Relaxed structures: IrMoO5

One point defect at a time was put into IrMoO5: O vacancy (next to 1 Ir and 2 Mo); Ir vacancy. The perfect cell has 28 atoms. Its lattice was held, and the atoms relaxed.

A neutral O vacancy (next to 1 Ir and 2 Mo) in IrMoO5 (Amm2), 28-atom cell, relaxed in PBEsol (VASP):
27
Lattice="1.9022 -3.7544 -6.185 -2.0026 3.7544 -6.1532 7.8098 0 -0.0636" pbc="T T T"
O 2.835 0 -11.552
O 6.74 0 -11.575
Ir 4.809 0.01 -11.156
Ir 0.867 -0.01 -11.124
O 0.837 -0.054 -9.185
O 4.871 0.054 -9.218
O 4.923 -1.859 -7.39
O 8.625 -1.874 -7.387
Mo 0.911 -0.006 -7.382
Mo 4.827 0.006 -7.414
O 0.815 1.859 -7.356
O 4.923 1.874 -7.357
O 2.872 0 -6.986
O 0.953 0.003 -5.399
O 4.817 -0.003 -5.43
Ir 6.791 0 -5.292
O 6.791 -1.866 -5.137
O 6.793 1.866 -5.137
O 2.893 -1.885 -4.901
Ir 2.889 0 -4.937
O 2.885 1.885 -4.9
O 6.809 0 -3.088
O 2.904 0 -3.02
Mo 6.823 0 -1.358
Mo 2.919 0 -1.246
O 4.884 -0.11 -0.868
O 0.96 0.11 -0.836

A neutral Ir vacancy in IrMoO5 (Amm2), 28-atom cell, relaxed in PBEsol (VASP):
27
Lattice="1.9022 -3.7544 -6.185 -2.0026 3.7544 -6.1532 7.8098 0 -0.0636" pbc="T T T"
O 2.862 0.014 -11.617
O 6.711 -0.014 -11.648
Ir 4.79 0 -11.238
O 4.806 0 -9.284
O 0.901 0 -9.216
Mo 0.915 0 -7.544
Mo 4.82 0 -7.507
O 4.791 -1.845 -7.38
O 4.852 1.845 -7.381
O 0.947 -1.863 -7.335
O 0.886 1.863 -7.334
O 6.787 -0.032 -7.052
O 2.861 0.032 -7.02
O 4.838 0 -5.393
O 0.933 0 -5.281
O 6.793 -1.877 -5.021
O 2.907 -1.739 -4.983
Ir 6.795 -0.005 -4.966
O 6.774 1.739 -5.015
O 2.888 1.877 -4.99
Ir 2.887 0.005 -4.934
O 2.905 0.036 -3.011
O 6.808 -0.036 -3.042
Mo 2.817 -0.009 -1.153
Mo 6.927 0.009 -1.186
O 0.968 0 -1.073
O 4.874 0 -0.886
